Relaxed structures: Hg3Ga3Te2SeI3

In Hg3Ga3Te2SeI3, every Hg atom was replaced by Zn or Cd. Each began in the structure of Hg3Ga3Te2SeI3, and the atoms and the lattice relaxed within its symmetry.

Hg3Ga3Te2SeI3 (P31m), relaxed in rVV10 (our DFT code):
{"group": "P31m", "cell": {"a": 7.2, "c": 8.873}, "sites": [["Ga", "3c", 0, 0.3223, 0.7179], ["Hg", "3c", 0, 0.3322, 0.0053], ["I", "3c", 0, 0.6671, 0.2177], ["Se", "1a", 0, 0, 0.5974], ["Te", "2b", "1/3", "2/3", 0.5768]]}

Hg3Ga3Te2SeI3 (P31m), relaxed in optB88-vdW (VASP):
{"group": "P31m", "cell": {"a": 7.15, "c": 8.941}, "sites": [["Ga", "3c", 0, 0.6776, 0.2797], ["Hg", "3c", 0, 0.6681, 0.9966], ["I", "3c", 0, 0.3334, 0.7861], ["Se", "1a", 0, 0, 0.3991], ["Te", "2b", "1/3", "2/3", 0.4198]]}

Hg3Ga3Te2SeI3 (P31m), relaxed in BLYP+D3 (SIESTA):
{"group": "P31m", "cell": {"a": 7.186, "c": 8.977}, "sites": [["Ga", "3c", 0, 0.6785, 0.2779], ["Hg", "3c", 0, 0.6675, 0.998], ["I", "3c", 0, 0.3325, 0.7886], ["Se", "1a", 0, 0, 0.4002], ["Te", "2b", "1/3", "2/3", 0.4163]]}

Zn3Ga3Te2SeI3 (P31m), relaxed in rVV10 (our DFT code):
{"group": "P31m", "cell": {"a": 7.123, "c": 8.524}, "sites": [["Ga", "3c", 0, 0.3209, 0.7321], ["I", "3c", 0, 0.6657, 0.19], ["Se", "1a", 0, 0, 0.5986], ["Te", "2b", "1/3", "2/3", 0.5812], ["Zn", "3c", 0, 0.3304, 0.0154]]}

Zn3Ga3Te2SeI3 (P31m), relaxed in r2SCAN+D3(BJ) (our DFT code):
{"group": "P31m", "cell": {"a": 6.96, "c": 8.624}, "sites": [["Ga", "3c", 0, 0.6798, 0.2636], ["I", "3c", 0, 0.3348, 0.8186], ["Se", "1a", 0, 0, 0.3935], ["Te", "2b", "1/3", "2/3", 0.4105], ["Zn", "3c", 0, 0.6698, 0.9883]]}

Zn3Ga3Te2SeI3 (P31m), relaxed in optB88-vdW (VASP):
{"group": "P31m", "cell": {"a": 7.073, "c": 8.601}, "sites": [["Ga", "3c", 0, 0.6791, 0.266], ["I", "3c", 0, 0.3344, 0.8129], ["Se", "1a", 0, 0, 0.3982], ["Te", "2b", "1/3", "2/3", 0.4155], ["Zn", "3c", 0, 0.6697, 0.9867]]}

Cd3Ga3Te2SeI3 (P31m), relaxed in rVV10 (our DFT code):
{"group": "P31m", "cell": {"a": 7.189, "c": 8.941}, "sites": [["Cd", "3c", 0, 0.3308, 0.9889], ["Ga", "3c", 0, 0.3207, 0.2792], ["I", "3c", 0, 0.6661, 0.7908], ["Se", "1a", 0, 0, 0.4054], ["Te", "2b", "1/3", "2/3", 0.422]]}

Cd3Ga3Te2SeI3 (P31m), relaxed in r2SCAN+D3(BJ) (our DFT code):
{"group": "P31m", "cell": {"a": 7.034, "c": 9.054}, "sites": [["Cd", "3c", 0, 0.3302, 0.0067], ["Ga", "3c", 0, 0.32, 0.7251], ["I", "3c", 0, 0.6653, 0.2003], ["Se", "1a", 0, 0, 0.6031], ["Te", "2b", "1/3", "2/3", 0.5871]]}

Cd3Ga3Te2SeI3 (P31m), relaxed in optB88-vdW (VASP):
{"group": "P31m", "cell": {"a": 7.141, "c": 9.014}, "sites": [["Cd", "3c", 0, 0.6694, 0.991], ["Ga", "3c", 0, 0.6792, 0.2772], ["I", "3c", 0, 0.3342, 0.7943], ["Se", "1a", 0, 0, 0.4018], ["Te", "2b", "1/3", "2/3", 0.4185]]}

Cd3Ga3Te2SeI3 (P31m), relaxed in BLYP+D3 (SIESTA):
{"group": "P31m", "cell": {"a": 7.245, "c": 8.918}, "sites": [["Cd", "3c", 0, 0.3319, 0.0076], ["Ga", "3c", 0, 0.3197, 0.7227], ["I", "3c", 0, 0.6669, 0.2059], ["Se", "1a", 0, 0, 0.5959], ["Te", "2b", "1/3", "2/3", 0.5845]]}

Zn3Ga3Te2SeI3 (P31m), held on the lattice of Hg3Ga3Te2SeI3, relaxed in HSE06+D3 (VASP):
{"group": "P31m", "cell": {"a": 7.055, "c": 9.114}, "sites": [["Ga", "3c", 0, 0.3207, 0.7418], ["I", "3c", 0, 0.6647, 0.1669], ["Se", "1a", 0, 0, 0.6222], ["Te", "2b", "1/3", "2/3", 0.6043], ["Zn", "3c", 0, 0.3306, 0.0057]]}

Zn3Ga3Te2SeI3 (P31m), held on the lattice of Hg3Ga3Te2SeI3, relaxed in rVV10 (our DFT code):
{"group": "P31m", "cell": {"a": 7.2, "c": 8.874}, "sites": [["Ga", "3c", 0, 0.3216, 0.7369], ["I", "3c", 0, 0.6652, 0.1788], ["Se", "1a", 0, 0, 0.6111], ["Te", "2b", "1/3", "2/3", 0.5916], ["Zn", "3c", 0, 0.3307, 0.0107]]}

Zn3Ga3Te2SeI3 (P31m), held on the lattice of Hg3Ga3Te2SeI3, relaxed in r2SCAN+D3(BJ) (our DFT code):
{"group": "P31m", "cell": {"a": 7.035, "c": 8.997}, "sites": [["Ga", "3c", 0, 0.6792, 0.7416], ["I", "3c", 0, 0.3352, 0.1689], ["Se", "1a", 0, 0, 0.6197], ["Te", "2b", "1/3", "2/3", 0.6014], ["Zn", "3c", 0, 0.6696, 0.0066]]}

Zn3Ga3Te2SeI3 (P31m), held on the lattice of Hg3Ga3Te2SeI3, relaxed in optB88-vdW (VASP):
{"group": "P31m", "cell": {"a": 7.15, "c": 8.94}, "sites": [["Ga", "3c", 0, 0.6785, 0.2613], ["I", "3c", 0, 0.3349, 0.8242], ["Se", "1a", 0, 0, 0.3859], ["Te", "2b", "1/3", "2/3", 0.405], ["Zn", "3c", 0, 0.6694, 0.9913]]}
